Relaxed structures: V8W

In V8W, every V atom was replaced by Ti, Zr or Hf. Each began in the structure of V8W, and the atoms and the lattice relaxed within its symmetry.

V8W (I4/mmm), relaxed in PBEsol (our DFT code):
{"group": "I4/mmm", "cell": {"a": 8.948, "c": 2.979}, "sites": [["V", "8h", 0.1692, 0.1692, 0.5], ["V", "8i", 0, 0.3371, 0], ["W", "2a", 0, 0, 0]]}

V8W (I4/mmm), relaxed in vdW-DF3-opt1 (Quantum ESPRESSO):
{"group": "I4/mmm", "cell": {"a": 8.956, "c": 2.981}, "sites": [["V", "8h", 0.1695, 0.1695, 0.5], ["V", "8i", 0, 0.3372, 0], ["W", "2a", 0, 0, 0]]}

V8W (I4/mmm), relaxed in HSE06 (our DFT code):
{"group": "I4/mmm", "cell": {"a": 8.983, "c": 2.978}, "sites": [["V", "8h", 0.1705, 0.1705, 0.5], ["V", "8i", 0, 0.34, 0], ["W", "2a", 0, 0, 0]]}

V8W (I4/mmm), relaxed in HSEsol (our DFT code):
{"group": "I4/mmm", "cell": {"a": 8.91, "c": 2.954}, "sites": [["V", "8h", 0.1706, 0.1706, 0.5], ["V", "8i", 0, 0.3398, 0], ["W", "2a", 0, 0, 0]]}

Ti8W (I4/mmm), unstable to distortion according to a learned potential, relaxed in PBEsol (our DFT code):
{"group": "I4/mmm", "cell": {"a": 9.639, "c": 3.181}, "sites": [["Ti", "8h", 0.1583, 0.1583, 0.5], ["Ti", "8i", 0, 0.3353, 0], ["W", "2a", 0, 0, 0]]}

Ti8W (I4/mmm), unstable to distortion according to a learned potential, relaxed in HSE06 (our DFT code):
{"group": "I4/mmm", "cell": {"a": 9.796, "c": 3.209}, "sites": [["Ti", "8h", 0.1551, 0.1551, 0.5], ["Ti", "8i", 0, 0.337, 0], ["W", "2a", 0, 0, 0]]}

Ti8W (I4/mmm), unstable to distortion according to a learned potential, relaxed in HSEsol (our DFT code):
{"group": "I4/mmm", "cell": {"a": 9.692, "c": 3.185}, "sites": [["Ti", "8h", 0.1557, 0.1557, 0.5], ["Ti", "8i", 0, 0.3371, 0], ["W", "2a", 0, 0, 0]]}

Zr8W (I4/mmm), unstable to distortion according to a learned potential, relaxed in HSE06 (our DFT code):
{"group": "I4/mmm", "cell": {"a": 10.907, "c": 3.378}, "sites": [["W", "2a", 0, 0, 0], ["Zr", "8h", 0.1503, 0.1503, 0.5], ["Zr", "8i", 0, 0.3341, 0]]}

Zr8W (I4/mmm), unstable to distortion according to a learned potential, relaxed in HSEsol (our DFT code):
{"group": "I4/mmm", "cell": {"a": 10.806, "c": 3.338}, "sites": [["W", "2a", 0, 0, 0], ["Zr", "8h", 0.151, 0.151, 0.5], ["Zr", "8i", 0, 0.3333, 0]]}

Hf8W (I4/mmm), unstable to distortion according to a learned potential, relaxed in vdW-DF3-opt1 (Quantum ESPRESSO):
{"group": "I4/mmm", "cell": {"a": 10.551, "c": 3.336}, "sites": [["Hf", "8h", 0.1538, 0.1538, 0.5], ["Hf", "8i", 0, 0.3345, 0], ["W", "2a", 0, 0, 0]]}

Hf8W (I4/mmm), unstable to distortion according to a learned potential, relaxed in r2SCAN (our DFT code):
{"group": "I4/mmm", "cell": {"a": 10.649, "c": 3.413}, "sites": [["Hf", "8h", 0.1524, 0.1524, 0.5], ["Hf", "8i", 0, 0.3352, 0], ["W", "2a", 0, 0, 0]]}

Ti8W (I4/mmm), held on the lattice of V8W, relaxed in PBEsol (our DFT code):
{"group": "I4/mmm", "cell": {"a": 8.947, "c": 2.979}, "sites": [["Ti", "8h", 0.1642, 0.1642, 0.5], ["Ti", "8i", 0, 0.3358, 0], ["W", "2a", 0, 0, 0]]}

Ti8W (I4/mmm), held on the lattice of V8W, relaxed in r2SCAN (our DFT code):
{"group": "I4/mmm", "cell": {"a": 9.013, "c": 3.001}, "sites": [["Ti", "8h", 0.1634, 0.1634, 0.5], ["Ti", "8i", 0, 0.3359, 0], ["W", "2a", 0, 0, 0]]}

Ti8W (I4/mmm), held on the lattice of V8W, relaxed in HSE06 (our DFT code):
{"group": "I4/mmm", "cell": {"a": 8.983, "c": 2.978}, "sites": [["Ti", "8h", 0.1625, 0.1625, 0.5], ["Ti", "8i", 0, 0.3364, 0], ["W", "2a", 0, 0, 0]]}

Ti8W (I4/mmm), held on the lattice of V8W, relaxed in HSEsol (our DFT code):
{"group": "I4/mmm", "cell": {"a": 8.91, "c": 2.954}, "sites": [["Ti", "8h", 0.163, 0.163, 0.5], ["Ti", "8i", 0, 0.3366, 0], ["W", "2a", 0, 0, 0]]}
